Relaxed structures: Ba3Zn3Ga

In Ba3Zn3Ga, one Ba atom in 12 (7-fold site) was replaced by K, Sr or Zr. All runs used one cell of 28 atoms, in which the atoms and the lattice relaxed.

Ba3Zn3Ga (P-1), relaxed in r2SCAN:
{"group": "P-1", "cell": {"a": 5.168, "b": 6.18, "c": 15.179, "alpha": 83.93, "beta": 80.32, "gamma": 65.43}, "sites": [["Ba", "2i", 0.0404, 0.6747, 0.2455], ["Ba", "2i", 0.186, 0.7074, 0.9206], ["Ba", "2i", 0.3439, 0.7016, 0.6075], ["Ga", "2i", 0.3449, 0.9169, 0.3955], ["Zn", "2i", 0.1069, 0.2605, 0.5269], ["Zn", "2i", 0.353, 0.0639, 0.2332], ["Zn", "2i", 0.4945, 0.0902, 0.9205]]}

Ba3Zn3Ga (P-1), relaxed in PBEsol:
{"group": "P-1", "cell": {"a": 4.963, "b": 6.097, "c": 14.947, "alpha": 84.25, "beta": 80.53, "gamma": 66.13}, "sites": [["Ba", "2i", 0.0408, 0.6758, 0.2418], ["Ba", "2i", 0.1872, 0.7077, 0.92], ["Ba", "2i", 0.3443, 0.698, 0.6117], ["Ga", "2i", 0.3454, 0.9097, 0.401], ["Zn", "2i", 0.1026, 0.2642, 0.531], ["Zn", "2i", 0.3471, 0.0698, 0.2362], ["Zn", "2i", 0.4919, 0.0983, 0.9199]]}

K substituting for Ba (7-fold site) in Ba3Zn3Ga (P-1), 1 in 12, relaxed in r2SCAN:
28
Lattice="5.6579 2.5628 -0.2147 -5.6677 7.7149 0.2573 0.062 -2.5062 14.9021" pbc="T T T"
Ba 3.953 2.615 0.995
Zn 0.514 2.531 1.202
Ba -1.604 5.14 1.211
Zn 0.487 7.794 1.2
Zn -0.375 2.598 3.523
Zn -0.392 7.718 3.535
Ba 1.833 5.171 3.612
Ba -3.847 7.729 3.809
Ba 3.985 2.578 5.68
Ga 0.498 2.591 5.9
Ba -1.673 5.168 5.943
Ga 0.497 7.73 5.925
Zn 1.49 0.036 6.977
Zn 1.497 5.168 7.006
Zn -1.466 2.579 7.938
Zn -1.455 7.744 7.989
Ga -0.48 0.033 9.025
Ba 1.696 2.604 9.015
Ga -0.462 5.18 9.048
Ba -3.937 5.18 9.254
Ba 3.853 0.047 11.144
Zn 0.417 -0.031 11.39
Ba -1.737 2.592 11.369
Zn 0.396 5.249 11.433
K 1.766 2.666 13.669
Zn -0.319 0.03 13.753
Zn -0.472 5.205 13.764
Ba -3.932 5.157 13.918

K substituting for Ba (7-fold site) in Ba3Zn3Ga (P-1), 1 in 12, relaxed in PBEsol:
28
Lattice="5.6165 2.464 -0.2121 -5.6309 7.4262 0.2367 0.0742 -2.4369 14.7263" pbc="T T T"
Ba 3.931 2.5 1.005
Zn 0.546 2.436 1.186
Ba -1.582 4.96 1.219
Zn 0.536 7.501 1.172
Zn -0.409 2.494 3.514
Ba 1.815 4.967 3.53
Zn -0.429 7.42 3.516
Ba -3.839 7.429 3.713
Ba 3.938 2.469 5.566
Ba -1.687 4.97 5.813
Ga 0.529 2.488 5.89
Ga 0.523 7.425 5.908
Zn 1.501 0.016 6.846
Zn 1.499 4.955 6.862
Zn -1.464 2.479 7.883
Zn -1.455 7.443 7.926
Ga -0.494 0.015 8.841
Ba 1.715 2.488 8.949
Ga -0.484 4.968 8.855
Ba -3.88 4.969 9.172
Ba 3.849 0.017 11.047
Zn 0.46 -0.045 11.215
Zn 0.451 5.029 11.243
Ba -1.694 2.486 11.256
K 1.76 2.541 13.507
Zn -0.372 0.004 13.577
Zn -0.511 4.985 13.576
Ba -3.916 4.938 13.725

K substituting for Ba (7-fold site) in Ba3Zn3Ga (P-1), 1 in 12, relaxed in HSE06 (doubtful: it relaxed to a cell whose proportions differ from the given one's by over 8%):
28
Lattice="6.0486 2.439 -0.1124 -6.0514 7.3244 0.1279 0.3731 -2.4219 15.4457" pbc="T T T"
Ba 4.282 2.436 1.144
Zn 0.638 2.35 1.234
Ba -1.575 4.911 1.237
Zn 0.646 7.425 1.221
Zn -0.417 2.472 3.709
Ba 1.962 4.925 3.697
Zn -0.475 7.299 3.729
Ba -4.158 7.292 3.81
Ba 4.326 2.441 6.057
Ga 0.75 2.451 6.053
Ga 0.703 7.318 6.098
Ba -1.743 4.889 6.203
Zn 1.503 0.013 7.087
Zn 1.491 4.882 7.055
Zn -1.167 2.449 8.415
Zn -1.172 7.33 8.404
Ba 2.074 2.473 9.276
Ga -0.377 0.013 9.376
Ba -3.984 4.873 9.394
Ga -0.408 4.889 9.389
Zn 0.783 -0.074 11.733
Ba 4.426 0.014 11.66
Zn 0.781 4.976 11.749
Ba -1.478 2.45 11.821
Zn -0.128 -0.002 14.223
K 2.185 2.517 14.178
Zn -0.29 4.921 14.215
Ba -3.996 4.851 14.293

Sr substituting for Ba (7-fold site) in Ba3Zn3Ga (P-1), 1 in 12, relaxed in r2SCAN:
28
Lattice="5.623 2.5507 -0.224 -5.6368 7.6856 0.2447 0.053 -2.5284 14.9246" pbc="T T T"
Ba 4.012 2.594 1.02
Zn 0.543 2.599 1.134
Ba -1.678 5.094 1.243
Zn 0.498 7.658 1.164
Zn -0.336 2.558 3.503
Zn -0.331 7.682 3.524
Ba 1.839 5.111 3.559
Ba -3.771 7.705 3.811
Ba 3.955 2.552 5.707
Ga 0.492 2.559 5.894
Ba -1.662 5.131 5.93
Ga 0.503 7.687 5.916
Zn 1.491 0.006 6.982
Zn 1.495 5.142 6.996
Zn -1.437 2.574 7.938
Zn -1.438 7.688 7.985
Ga -0.445 0.018 9.042
Ba 1.699 2.572 9.021
Ga -0.453 5.147 9.049
Ba -3.913 5.159 9.27
Ba 3.863 0.041 11.158
Ba -1.832 2.559 11.346
Zn 0.424 0.056 11.452
Zn 0.379 5.115 11.45
Sr 1.569 2.566 13.67
Zn -0.535 0.057 13.762
Zn -0.457 5.118 13.776
Ba -3.926 5.165 13.933

Sr substituting for Ba (7-fold site) in Ba3Zn3Ga (P-1), 1 in 12, relaxed in PBEsol:
28
Lattice="5.5773 2.4565 -0.221 -5.5936 7.4066 0.232 0.0589 -2.4501 14.7157" pbc="T T T"
Ba 3.968 2.49 1.013
Zn 0.564 2.504 1.125
Zn 0.531 7.384 1.145
Ba -1.664 4.92 1.239
Zn -0.373 2.466 3.492
Ba 1.814 4.925 3.475
Zn -0.372 7.402 3.503
Ba -3.757 7.419 3.698
Ba 3.915 2.455 5.561
Ba -1.667 4.94 5.787
Ga 0.533 2.466 5.882
Ga 0.534 7.399 5.897
Zn 1.509 0 6.834
Zn 1.503 4.939 6.846
Zn -1.437 2.473 7.876
Zn -1.44 7.408 7.907
Ga -0.464 0.01 8.84
Ga -0.471 4.945 8.844
Ba 1.719 2.469 8.946
Ba -3.854 4.96 9.185
Ba 3.845 0.023 11.035
Ba -1.804 2.46 11.226
Zn 0.416 4.915 11.247
Zn 0.456 0.039 11.252
Sr 1.566 2.454 13.478
Zn -0.572 0.034 13.559
Zn -0.501 4.918 13.567
Ba -3.898 4.965 13.716

Sr substituting for Ba (7-fold site) in Ba3Zn3Ga (P-1), 1 in 12, relaxed in HSE06 (doubtful: it relaxed to a cell whose proportions differ from the given one's by over 8%):
28
Lattice="6.0529 2.419 -0.1117 -6.0597 7.2717 0.1283 0.3776 -2.4002 15.4611" pbc="T T T"
Ba 4.384 2.461 1.145
Zn 0.699 2.448 1.202
Ba -1.694 4.817 1.242
Zn 0.657 7.262 1.201
Zn -0.416 2.433 3.727
Ba 1.937 4.856 3.675
Zn -0.426 7.27 3.724
Ba -4.106 7.278 3.801
Ga 0.771 2.431 6.071
Ba 4.345 2.433 6.088
Ga 0.735 7.27 6.09
Ba -1.738 4.847 6.204
Zn 1.524 0.009 7.069
Zn 1.488 4.849 7.065
Zn -1.107 2.44 8.44
Zn -1.123 7.276 8.418
Ba 2.11 2.438 9.282
Ga -0.34 0.018 9.399
Ba -3.962 4.857 9.409
Ga -0.37 4.856 9.413
Ba 4.495 0.035 11.669
Zn 0.817 0.051 11.777
Ba -1.608 2.414 11.816
Zn 0.776 4.829 11.791
Zn -0.338 0.049 14.228
Sr 1.972 2.419 14.194
Zn -0.283 4.828 14.232
Ba -4.011 4.893 14.317

Zr substituting for Ba (7-fold site) in Ba3Zn3Ga (P-1), 1 in 12, relaxed in r2SCAN:
28
Lattice="5.5278 2.4225 -0.2301 -5.7152 7.6944 0.2816 0.0554 -2.4543 14.7932" pbc="T T T"
Ba 4.001 2.64 1
Ba -1.827 4.957 1.031
Zn 0.624 2.746 1.073
Zn 0.302 7.693 1.167
Ba 1.692 5.082 3.381
Zn -0.348 2.534 3.459
Zn -0.47 7.629 3.511
Ba -3.822 7.747 3.824
Ba 3.81 2.545 5.724
Ba -1.829 5.134 5.815
Ga 0.398 2.65 5.863
Ga 0.289 7.689 5.898
Zn 1.336 5.1 6.875
Zn 1.426 0.048 6.963
Zn -1.618 7.637 7.932
Zn -1.517 2.699 7.971
Ga -0.462 0.064 9.012
Ba 1.595 2.618 9.046
Ga -0.66 5.129 8.963
Ba -4.012 5.219 9.263
Ba 3.862 0.129 11.089
Zn 0.202 5.201 11.334
Zn 0.508 0.251 11.426
Ba -1.916 2.513 11.452
Zn -0.976 0.086 13.641
Zr 1.284 1.811 13.593
Zn 0.17 4.432 13.637
Ba -3.89 5.297 13.885

Zr substituting for Ba (7-fold site) in Ba3Zn3Ga (P-1), 1 in 12, relaxed in PBEsol:
28
Lattice="5.4992 2.3676 -0.2275 -5.6065 7.3395 0.278 0.0342 -2.3552 14.5796" pbc="T T T"
Ba 3.972 2.577 0.913
Zn 0.653 2.703 0.995
Ba -1.835 4.761 1.098
Zn 0.38 7.313 1.191
Zn -0.365 2.43 3.409
Ba 1.73 4.859 3.359
Zn -0.432 7.329 3.529
Ba -3.74 7.384 3.664
Ba 3.817 2.424 5.538
Ba -1.746 4.901 5.708
Ga 0.484 2.488 5.827
Ga 0.438 7.328 5.911
Zn 1.472 0.02 6.783
Zn 1.43 4.898 6.768
Zn -1.46 2.501 7.869
Zn -1.525 7.314 7.906
Ga -0.46 0.039 8.822
Ga -0.573 4.895 8.774
Ba 1.671 2.461 8.92
Ba -3.876 4.955 9.224
Ba 3.877 0.132 11.025
Zn 0.293 4.83 11.144
Zn 0.543 0.287 11.256
Ba -1.935 2.398 11.253
Zn -0.97 0.194 13.436
Zr 1.191 1.994 13.359
Zn -0.216 4.468 13.467
Ba -3.842 5.045 13.671

Zr substituting for Ba (7-fold site) in Ba3Zn3Ga (P-1), 1 in 12, relaxed in HSE06 (doubtful: this method may have relaxed the cell to another structure than the given one):
28
Lattice="5.8032 2.3626 -0.1693 -5.9549 7.4023 0.2182 0.2277 -2.3712 15.1886" pbc="T T T"
Ba 4.218 2.61 0.992
Zn 0.745 2.698 1.058
Ba -1.929 4.721 1.059
Zn 0.388 7.362 1.214
Ba 1.692 4.888 3.496
Zn -0.455 2.413 3.613
Zn -0.51 7.4 3.664
Ba -3.99 7.481 3.778
Ba 4.1 2.474 5.946
Ga 0.632 2.524 5.988
Ga 0.501 7.402 6.05
Ba -1.817 4.936 6.057
Zn 1.529 0.055 6.995
Zn 1.429 4.938 6.974
Zn -1.386 2.544 8.346
Zn -1.462 7.404 8.288
Ba 1.821 2.504 9.208
Ga -0.425 0.071 9.25
Ga -0.591 4.962 9.256
Ba -4.042 5.041 9.42
Ba 4.31 0.166 11.534
Zn 0.445 4.862 11.596
Zn 0.815 0.316 11.68
Ba -1.876 2.325 11.777
Zr 1.512 1.829 13.939
Zn -0.757 0.189 13.989
Zn 0.084 4.318 14.004
Ba -3.918 5.077 14.156
